Relaxed structures: Mg2HfSnO6

One point defect at a time was put into Mg2HfSnO6: Mg vacancy (site 2 of 2); Hf-on-Sn antisite; Sn-on-Hf antisite. The perfect cell has 40 atoms. Its lattice was held, and the atoms relaxed.

Mg2HfSnO6 (R3), relaxed in HSE06:
{"group": "R3", "cell": {"a": 5.247, "c": 14.141}, "sites": [["Hf", "3a", 0, 0, 0.7902], ["Mg", "3a", 0, 0, 0.5023], ["Mg", "3a", 0, 0, 0.9997], ["O", "9b", 0.0068, 0.7029, 0.3923], ["O", "9b", 0.0094, 0.3071, 0.8931], ["Sn", "3a", 0, 0, 0.2926]]}

Mg2HfSnO6 (R3), relaxed in r2SCAN+D3(BJ)-ATM:
{"group": "R3", "cell": {"a": 5.24, "c": 14.113}, "sites": [["Hf", "3a", 0, 0, 0.7898], ["Mg", "3a", 0, 0, 0.502], ["Mg", "3a", 0, 0, 0.9993], ["O", "9b", 0.0053, 0.7017, 0.3926], ["O", "9b", 0.0072, 0.3057, 0.8933], ["Sn", "3a", 0, 0, 0.2922]]}

A neutral Mg vacancy (site 2 of 2) in Mg2HfSnO6 (R3), 40-atom cell, spin-polarized, relaxed in HSE06:
{"group": "R3", "cell": {"a": 10.494, "c": 14.141}, "sites": [["Hf", "3a", 0, 0, 0.2089], ["Hf", "9b", 0.0093, 0.5, 0.2113], ["Mg", "3a", 0, 0, 0.9974], ["Mg", "9b", 0.0008, 0.5013, 0.4989], ["Mg", "9b", 0.0069, 0.5027, 0.9978], ["O", "9b", 0.0004, 0.8507, 0.1062], ["O", "9b", 0.0066, 0.6553, 0.6062], ["O", "9b", 0.0071, 0.324, 0.4426], ["O", "9b", 0.0149, 0.184, 0.9391], ["O", "9b", 0.0203, 0.8061, 0.4362], ["O", "9b", 0.1593, 0.0004, 0.6159], ["O", "9b", 0.1742, 0.4851, 0.9426], ["O", "9b", 0.1754, 0.6849, 0.4425], ["Sn", "3a", 0, 0, 0.6956], ["Sn", "9b", 0.0063, 0.504, 0.706]]}

A neutral Mg vacancy (site 2 of 2) in Mg2HfSnO6 (R3), 40-atom cell, spin-polarized, relaxed in PBEsol:
{"group": "R3", "cell": {"a": 10.514, "c": 14.133}, "sites": [["Hf", "3a", 0, 0, 0.2095], ["Hf", "9b", 0.0094, 0.5014, 0.2111], ["Mg", "3a", 0, 0, 0.9971], ["Mg", "9b", 0.002, 0.502, 0.498], ["Mg", "9b", 0.0049, 0.5026, 0.999], ["O", "9b", 0.0003, 0.8511, 0.1061], ["O", "9b", 0.001, 0.1592, 0.6155], ["O", "9b", 0.0058, 0.6546, 0.6061], ["O", "9b", 0.0074, 0.3507, 0.1088], ["O", "9b", 0.0141, 0.1838, 0.9386], ["O", "9b", 0.0184, 0.8109, 0.4371], ["O", "9b", 0.1728, 0.4855, 0.9416], ["O", "9b", 0.1744, 0.6856, 0.4424], ["Sn", "3a", 0, 0, 0.6993], ["Sn", "9b", 0.0054, 0.5026, 0.7064]]}

A neutral Mg vacancy (site 2 of 2) in Mg2HfSnO6 (R3), 40-atom cell, spin-polarized, relaxed in r2SCAN:
{"group": "R3", "cell": {"a": 10.503, "c": 14.138}, "sites": [["Hf", "3a", 0, 0, 0.2095], ["Hf", "9b", 0.0092, 0.5007, 0.2113], ["Mg", "3a", 0, 0, 0.9977], ["Mg", "9b", 0.0017, 0.5019, 0.4984], ["Mg", "9b", 0.0051, 0.5024, 0.9989], ["O", "9b", 0.0003, 0.1589, 0.6154], ["O", "9b", 0.0004, 0.8505, 0.1061], ["O", "9b", 0.0057, 0.6546, 0.6062], ["O", "9b", 0.0077, 0.35, 0.1089], ["O", "9b", 0.0145, 0.1835, 0.9389], ["O", "9b", 0.0185, 0.81, 0.4366], ["O", "9b", 0.1728, 0.4853, 0.9421], ["O", "9b", 0.1742, 0.685, 0.442], ["Sn", "3a", 0, 0, 0.698], ["Sn", "9b", 0.0058, 0.5028, 0.706]]}

A neutral Mg vacancy (site 2 of 2) in Mg2HfSnO6 (R3), 40-atom cell, spin-polarized, relaxed in r2SCAN+D3(BJ)-ATM:
{"group": "R3", "cell": {"a": 10.48, "c": 14.113}, "sites": [["Hf", "3a", 0, 0, 0.2095], ["Hf", "9b", 0.0094, 0.5008, 0.2114], ["Mg", "3a", 0, 0, 0.9978], ["Mg", "9b", 0.0017, 0.5019, 0.4985], ["Mg", "9b", 0.0051, 0.5025, 0.9991], ["O", "9b", 0.0001, 0.8503, 0.106], ["O", "9b", 0.0053, 0.6544, 0.6062], ["O", "9b", 0.0073, 0.3498, 0.1088], ["O", "9b", 0.0145, 0.1833, 0.9388], ["O", "9b", 0.0183, 0.8108, 0.4368], ["O", "9b", 0.1587, 0.0002, 0.6152], ["O", "9b", 0.1724, 0.4851, 0.942], ["O", "9b", 0.1738, 0.6849, 0.4418], ["Sn", "3a", 0, 0, 0.6981], ["Sn", "9b", 0.0058, 0.5027, 0.7061]]}

A neutral Hf-on-Sn antisite in Mg2HfSnO6 (R3), 40-atom cell, relaxed in HSE06:
{"group": "R3", "cell": {"a": 10.494, "c": 14.141}, "sites": [["Hf", "3a", 0, 0, 0.2097], ["Hf", "3a", 0, 0, 0.7093], ["Hf", "9b", 0.0011, 0.5003, 0.2098], ["Mg", "3a", 0, 0, 0.0003], ["Mg", "3a", 0, 0, 0.4973], ["Mg", "9b", 0.0013, 0.5004, 0], ["Mg", "9b", 0.1665, 0.8326, 0.8317], ["O", "9b", 0.0022, 0.1519, 0.6066], ["O", "9b", 0.0035, 0.6524, 0.6083], ["O", "9b", 0.0037, 0.3506, 0.1062], ["O", "9b", 0.0048, 0.8513, 0.107], ["O", "9b", 0.0129, 0.8292, 0.44], ["O", "9b", 0.0148, 0.1847, 0.9409], ["O", "9b", 0.1704, 0.4851, 0.9408], ["O", "9b", 0.1707, 0.685, 0.4408], ["Sn", "9b", 0.0001, 0.5, 0.7076]]}

A neutral Hf-on-Sn antisite in Mg2HfSnO6 (R3), 40-atom cell, relaxed in PBEsol:
{"group": "R3", "cell": {"a": 10.514, "c": 14.133}, "sites": [["Hf", "3a", 0, 0, 0.2101], ["Hf", "3a", 0, 0, 0.7099], ["Hf", "9b", 0.0012, 0.5002, 0.2103], ["Mg", "3a", 0, 0, 0.0002], ["Mg", "3a", 0, 0, 0.4977], ["Mg", "9b", 0.0007, 0.5, 0.9999], ["Mg", "9b", 0.1661, 0.8327, 0.8316], ["O", "9b", 0.0028, 0.1519, 0.6065], ["O", "9b", 0.0028, 0.351, 0.1062], ["O", "9b", 0.0036, 0.6528, 0.6078], ["O", "9b", 0.0038, 0.8515, 0.107], ["O", "9b", 0.0142, 0.83, 0.4401], ["O", "9b", 0.0146, 0.1846, 0.9404], ["O", "9b", 0.1703, 0.4854, 0.9404], ["O", "9b", 0.1715, 0.6857, 0.4408], ["Sn", "9b", 0.0001, 0.5, 0.7082]]}

A neutral Hf-on-Sn antisite in Mg2HfSnO6 (R3), 40-atom cell, relaxed in r2SCAN:
{"group": "R3", "cell": {"a": 10.503, "c": 14.138}, "sites": [["Hf", "3a", 0, 0, 0.21], ["Hf", "3a", 0, 0, 0.7098], ["Hf", "9b", 0.0012, 0.5003, 0.2102], ["Mg", "3a", 0, 0, 0.0006], ["Mg", "3a", 0, 0, 0.4978], ["Mg", "9b", 0.001, 0.5002, 0.0002], ["Mg", "9b", 0.1664, 0.8326, 0.8318], ["O", "9b", 0.002, 0.1518, 0.6064], ["O", "9b", 0.0029, 0.3504, 0.1061], ["O", "9b", 0.0032, 0.6525, 0.608], ["O", "9b", 0.004, 0.851, 0.1069], ["O", "9b", 0.0135, 0.8299, 0.4399], ["O", "9b", 0.0147, 0.1844, 0.9406], ["O", "9b", 0.17, 0.4851, 0.9406], ["O", "9b", 0.1706, 0.6848, 0.4407], ["Sn", "9b", 0.0001, 0.5, 0.7078]]}

A neutral Hf-on-Sn antisite in Mg2HfSnO6 (R3), 40-atom cell, relaxed in r2SCAN+D3(BJ)-ATM:
{"group": "R3", "cell": {"a": 10.48, "c": 14.113}, "sites": [["Hf", "3a", 0, 0, 0.2101], ["Hf", "3a", 0, 0, 0.7099], ["Hf", "9b", 0.0012, 0.5003, 0.2103], ["Mg", "3a", 0, 0, 0.0007], ["Mg", "3a", 0, 0, 0.4979], ["Mg", "9b", 0.001, 0.5002, 0.0003], ["Mg", "9b", 0.1664, 0.8326, 0.8319], ["O", "9b", 0.0015, 0.1516, 0.6063], ["O", "9b", 0.0026, 0.3502, 0.106], ["O", "9b", 0.0029, 0.6523, 0.6079], ["O", "9b", 0.0037, 0.8509, 0.1068], ["O", "9b", 0.0137, 0.8302, 0.4398], ["O", "9b", 0.0149, 0.1842, 0.9406], ["O", "9b", 0.1697, 0.485, 0.9405], ["O", "9b", 0.1702, 0.6847, 0.4406], ["Sn", "9b", 0.0001, 0.5, 0.7079]]}

A neutral Sn-on-Hf antisite in Mg2HfSnO6 (R3), 40-atom cell, relaxed in HSE06:
{"group": "R3", "cell": {"a": 10.494, "c": 14.141}, "sites": [["Hf", "9b", 0.1667, 0.8332, 0.543], ["Mg", "3a", 0, 0, 0.0009], ["Mg", "3a", 0, 0, 0.4979], ["Mg", "9b", 0.0005, 0.5007, 0.9998], ["Mg", "9b", 0.1666, 0.3345, 0.8316], ["O", "9b", 0.0033, 0.1519, 0.6076], ["O", "9b", 0.0043, 0.6523, 0.6085], ["O", "9b", 0.0046, 0.8518, 0.1074], ["O", "9b", 0.0047, 0.3518, 0.1063], ["O", "9b", 0.013, 0.8286, 0.4404], ["O", "9b", 0.0149, 0.1855, 0.9414], ["O", "9b", 0.1697, 0.4857, 0.9397], ["O", "9b", 0.171, 0.6839, 0.4405], ["Sn", "3a", 0, 0, 0.2081], ["Sn", "3a", 0, 0, 0.7076], ["Sn", "9b", 0.1668, 0.3341, 0.0409]]}

A neutral Sn-on-Hf antisite in Mg2HfSnO6 (R3), 40-atom cell, relaxed in PBEsol:
{"group": "R3", "cell": {"a": 10.514, "c": 14.133}, "sites": [["Hf", "9b", 0.1667, 0.3333, 0.5436], ["Mg", "3a", 0, 0, 0.0006], ["Mg", "3a", 0, 0, 0.4981], ["Mg", "9b", 0, 0.5006, 0], ["Mg", "9b", 0.1662, 0.3338, 0.8318], ["O", "9b", 0.003, 0.8512, 0.1069], ["O", "9b", 0.0034, 0.1521, 0.6073], ["O", "9b", 0.0036, 0.3522, 0.1064], ["O", "9b", 0.0043, 0.6525, 0.608], ["O", "9b", 0.0143, 0.8296, 0.4404], ["O", "9b", 0.0146, 0.1851, 0.9409], ["O", "9b", 0.1677, 0.4844, 0.9392], ["O", "9b", 0.1702, 0.6844, 0.4406], ["Sn", "3a", 0, 0, 0.2089], ["Sn", "3a", 0, 0, 0.7083], ["Sn", "9b", 0.1667, 0.3342, 0.0416]]}

A neutral Sn-on-Hf antisite in Mg2HfSnO6 (R3), 40-atom cell, relaxed in r2SCAN:
{"group": "R3", "cell": {"a": 10.503, "c": 14.138}, "sites": [["Hf", "9b", 0.1667, 0.8333, 0.5434], ["Mg", "3a", 0, 0, 0.0009], ["Mg", "3a", 0, 0, 0.4981], ["Mg", "9b", 0.0003, 0.5006, 0.0002], ["Mg", "9b", 0.1665, 0.3342, 0.8318], ["O", "9b", 0.003, 0.1519, 0.6074], ["O", "9b", 0.0037, 0.8513, 0.1072], ["O", "9b", 0.0038, 0.3516, 0.1062], ["O", "9b", 0.0039, 0.6523, 0.6082], ["O", "9b", 0.0136, 0.8294, 0.4403], ["O", "9b", 0.0148, 0.185, 0.9411], ["O", "9b", 0.1686, 0.4851, 0.9395], ["O", "9b", 0.1703, 0.6837, 0.4404], ["Sn", "3a", 0, 0, 0.2084], ["Sn", "3a", 0, 0, 0.7078], ["Sn", "9b", 0.1668, 0.3342, 0.0412]]}

A neutral Sn-on-Hf antisite in Mg2HfSnO6 (R3), 40-atom cell, relaxed in r2SCAN+D3(BJ)-ATM:
{"group": "R3", "cell": {"a": 10.48, "c": 14.113}, "sites": [["Hf", "9b", 0.1667, 0.3334, 0.5435], ["Mg", "3a", 0, 0, 0.001], ["Mg", "3a", 0, 0, 0.4982], ["Mg", "9b", 0.0003, 0.5007, 0.0003], ["Mg", "9b", 0.1665, 0.3342, 0.8319], ["O", "9b", 0.0026, 0.1517, 0.6073], ["O", "9b", 0.0034, 0.3513, 0.1061], ["O", "9b", 0.0035, 0.8511, 0.1072], ["O", "9b", 0.0036, 0.6521, 0.6081], ["O", "9b", 0.0137, 0.8297, 0.4402], ["O", "9b", 0.015, 0.1849, 0.9411], ["O", "9b", 0.1683, 0.4851, 0.9394], ["O", "9b", 0.17, 0.6836, 0.4403], ["Sn", "3a", 0, 0, 0.2084], ["Sn", "3a", 0, 0, 0.7079], ["Sn", "9b", 0.1668, 0.3342, 0.0412]]}
